Sr2Si3Al5 (P-4m2)

This crystal was derived from Sr2Ga3Al5 (P-4m2) by replacing Ga by Si.

Our DFT code relaxed the cell in r2SCAN, with our DFT code's soft PAW datasets, plane waves to 500 eV, Gaussian smearing of 0.1 eV. A copy was also relaxed with PBEsol (our DFT code) and the machine-learned potential PET-MAD-S 1.6.

Computing times, on virtual CPUs of a shared AMD EPYC server
Method | k-points | One run
r2SCAN (our DFT code) | 7×7×3 | 45 s on 1 CPU
PBEsol (our DFT code) | 7×7×3 | 16 s on 1 CPU
r2SCAN+rVV10 (our DFT code) | 7×7×3 | 22 s on 1 CPU
HSE06 (our DFT code) | 7×7×3 | 1.7 min on 2 CPUs
HISS (our DFT code) | 7×7×3 | 88 s on 2 CPUs
PET-MAD-S 1.6 | n/a | under 1 s on 1 CPU
One run is the wall time to compute the 10-atom cell from scratch, at fixed geometry with those k-points, plus any analysis of its bands, orbitals and charges, which differs between methods.

The resistivity is only the part that phonons cause in a perfect, ordered crystal, by the Boltzmann equation with harmonic phonons and no thermal expansion. In tests, half of 74 compounds measured 1.1 to 2 times r2SCAN's value, or 1.2 to 2.1 times PBEsol's, in part from their defects. A quarter measured more, carbides often several times as much, and a few about a third less than was computed. The mean over directions is the inverse of the mean conductivity, and is near a polycrystal's value.

{"space_group": "P-4m2 (No. 115)", "abc_angstrom": [4.528, 4.528, 10.307], "angles": [90, 90, 90], "sites": [["Al", "1b", 0.5, 0.5, 0], ["Al", "1c", 0.5, 0.5, 0.5], ["Al", "1d", 0, 0, 0.5], ["Al", "2g", 0.5, 0, 0.3622], ["Si", "1a", 0, 0, 0], ["Si", "2g", 0.5, 0, 0.1129], ["Sr", "2g", 0, 0.5, 0.2473]]}

At 0 K, r2SCAN finds no imaginary vibration in a supercell of 180 atoms.

Method | Formation energy (eV/atom) | Volume per atom (Å³) | Resistivity from phonons at 300 K (mean over directions), in μΩ cm | Bulk modulus (GPa)
r2SCAN | −0.201 | 21.13 | 24.9 | n/a
PBEsol | −0.211 | 20.70 | 27.6 | n/a
PET-MAD-S 1.6 | −0.221 | 20.89 | n/a | 65

It has no band gap in r2SCAN. It has none in HSE06 or HISS either. GAM in the program VASP disagrees on the formation energy, giving 0.210 eV/atom.